Relaxed structures: Zn2SeTe

Biaxial strain was applied to Zn2SeTe in the (100) plane. Positive strain is tensile. Indices refer to the conventional cell of the ordered crystal (P-4m2). On the cubic axes of the simpler crystal in which Se and Te aren't told apart, (100) is of the type {110}. The atoms and the rest of the lattice relaxed, so that the only stress is the imposed one.

Zn2SeTe (P-4m2), -0.5% biaxial strain in the (100) plane, relaxed in PBEsol (Quantum ESPRESSO):
{"group": "Pmm2", "cell": {"a": 4.125, "b": 4.161, "c": 5.805}, "sites": [["Se", "1d", 0.5, 0.5, 0.9992], ["Te", "1a", 0, 0, 0.4992], ["Zn", "1b", 0, 0.5, 0.2317], ["Zn", "1c", 0.5, 0, 0.7699]]}

Zn2SeTe (P-4m2), +0.5% biaxial strain in the (100) plane, relaxed in PBEsol (Quantum ESPRESSO):
{"group": "Pmm2", "cell": {"a": 4.13, "b": 4.166, "c": 5.864}, "sites": [["Se", "1d", 0.5, 0.5, 0.9993], ["Te", "1a", 0, 0, 0.4992], ["Zn", "1b", 0, 0.5, 0.232], ["Zn", "1c", 0.5, 0, 0.7695]]}

Zn2SeTe (P-4m2), +1% biaxial strain in the (100) plane, relaxed in PBEsol (Quantum ESPRESSO):
{"group": "Pmm2", "cell": {"a": 4.116, "b": 4.187, "c": 5.893}, "sites": [["Se", "1d", 0.5, 0.5, 0.9986], ["Te", "1a", 0, 0, 0.4985], ["Zn", "1b", 0, 0.5, 0.2327], ["Zn", "1c", 0.5, 0, 0.7701]]}

Zn2SeTe (P-4m2), +1% biaxial strain in the (100) plane, other dimensions held, relaxed in PBEsol (Quantum ESPRESSO):
{"group": "Pmm2", "cell": {"a": 4.146, "b": 4.187, "c": 5.893}, "sites": [["Se", "1d", 0.5, 0.5, 0.9992], ["Te", "1a", 0, 0, 0.4992], ["Zn", "1b", 0, 0.5, 0.2323], ["Zn", "1c", 0.5, 0, 0.7694]]}
